Relaxed structures: YZrZn4

One point defect at a time was put into YZrZn4: Zn vacancy; Y vacancy; Zr vacancy. The perfect cell has 24 atoms. Its lattice was held, and the atoms relaxed.

YZrZn4 (F-43m), relaxed in PBEsol:
{"group": "F-43m", "cell": {"a": 7.435}, "sites": [["Y", "4a", 0, 0, 0], ["Zn", "16e", 0.1241, 0.1241, 0.3759], ["Zr", "4d", 0.25, 0.25, 0.75]]}

YZrZn4 (F-43m), relaxed in r2SCAN+SOC:
{"group": "F-43m", "cell": {"a": 7.5}, "sites": [["Y", "4a", 0, 0, 0], ["Zn", "16e", 0.124, 0.124, 0.376], ["Zr", "4d", 0.25, 0.25, 0.75]]}

A neutral Zn vacancy in YZrZn4 (F-43m), 24-atom cell, relaxed in r2SCAN:
{"group": "R3m", "cell": {"a": 10.607, "c": 12.991}, "sites": [["Y", "3a", 0, 0, 0.0046], ["Y", "9b", 0.1675, 0.335, 0.3331], ["Zn", "9b", 0.0831, 0.1661, 0.7935], ["Zn", "9b", 0.1621, 0.081, 0.4603], ["Zn", "9b", 0.1673, 0.3346, 0.9577], ["Zn", "18c", 0.0821, 0.4142, 0.7916], ["Zr", "3a", 0, 0, 0.2475], ["Zr", "9b", 0.1714, 0.3429, 0.5801]]}

A neutral Zn vacancy in YZrZn4 (F-43m), 24-atom cell, relaxed in PBEsol:
{"group": "R3m", "cell": {"a": 10.514, "c": 12.877}, "sites": [["Y", "3a", 0, 0, 0.0033], ["Y", "9b", 0.1672, 0.3345, 0.3331], ["Zn", "9b", 0.0829, 0.1658, 0.7923], ["Zn", "9b", 0.1622, 0.0811, 0.4615], ["Zn", "9b", 0.1673, 0.3347, 0.9577], ["Zn", "18c", 0.0823, 0.4145, 0.7915], ["Zr", "3a", 0, 0, 0.2485], ["Zr", "9b", 0.1708, 0.3417, 0.5805]]}

A neutral Zn vacancy in YZrZn4 (F-43m), 24-atom cell, relaxed in r2SCAN+SOC:
{"group": "R3m", "cell": {"a": 10.606, "c": 12.99}, "sites": [["Y", "3a", 0, 0, 0.0046], ["Y", "9b", 0.1675, 0.335, 0.3331], ["Zn", "9b", 0.0831, 0.1661, 0.7935], ["Zn", "9b", 0.162, 0.081, 0.4603], ["Zn", "9b", 0.1673, 0.3346, 0.9577], ["Zn", "18c", 0.0821, 0.4142, 0.7916], ["Zr", "3a", 0, 0, 0.2474], ["Zr", "9b", 0.1714, 0.3429, 0.5802]]}

A neutral Y vacancy in YZrZn4 (F-43m), 24-atom cell, relaxed in r2SCAN:
{"group": "P-43m", "cell": {"a": 7.5}, "sites": [["Y", "3c", 0, 0.5, 0.5], ["Zn", "4e", 0.3763, 0.3763, 0.3763], ["Zn", "12i", 0.1251, 0.1251, 0.3757], ["Zr", "4e", 0.2249, 0.2249, 0.7751]]}

A neutral Y vacancy in YZrZn4 (F-43m), 24-atom cell, relaxed in PBEsol:
{"group": "P-43m", "cell": {"a": 7.435}, "sites": [["Y", "3c", 0, 0.5, 0.5], ["Zn", "4e", 0.3761, 0.3761, 0.3761], ["Zn", "12i", 0.1249, 0.1249, 0.3756], ["Zr", "4e", 0.227, 0.227, 0.773]]}

A neutral Y vacancy in YZrZn4 (F-43m), 24-atom cell, relaxed in r2SCAN+SOC:
{"group": "P-43m", "cell": {"a": 7.5}, "sites": [["Y", "3c", 0, 0.5, 0.5], ["Zn", "4e", 0.3763, 0.3763, 0.3763], ["Zn", "12i", 0.1251, 0.1251, 0.3757], ["Zr", "4e", 0.2249, 0.2249, 0.7751]]}

A neutral Zr vacancy in YZrZn4 (F-43m), 24-atom cell, relaxed in r2SCAN:
{"group": "P-43m", "cell": {"a": 7.5}, "sites": [["Y", "4e", 0.2746, 0.2746, 0.7254], ["Zn", "4e", 0.1223, 0.1223, 0.1223], ["Zn", "12i", 0.1114, 0.3641, 0.3641], ["Zr", "3d", 0, 0, 0.5]]}

A neutral Zr vacancy in YZrZn4 (F-43m), 24-atom cell, relaxed in PBEsol:
{"group": "P-43m", "cell": {"a": 7.435}, "sites": [["Y", "4e", 0.2729, 0.2729, 0.7271], ["Zn", "4e", 0.1226, 0.1226, 0.1226], ["Zn", "12i", 0.1128, 0.3652, 0.3652], ["Zr", "3d", 0, 0, 0.5]]}

A neutral Zr vacancy in YZrZn4 (F-43m), 24-atom cell, relaxed in r2SCAN+SOC:
{"group": "P-43m", "cell": {"a": 7.5}, "sites": [["Y", "4e", 0.2746, 0.2746, 0.7254], ["Zn", "4e", 0.1223, 0.1223, 0.1223], ["Zn", "12i", 0.1114, 0.3641, 0.3641], ["Zr", "3d", 0, 0, 0.5]]}
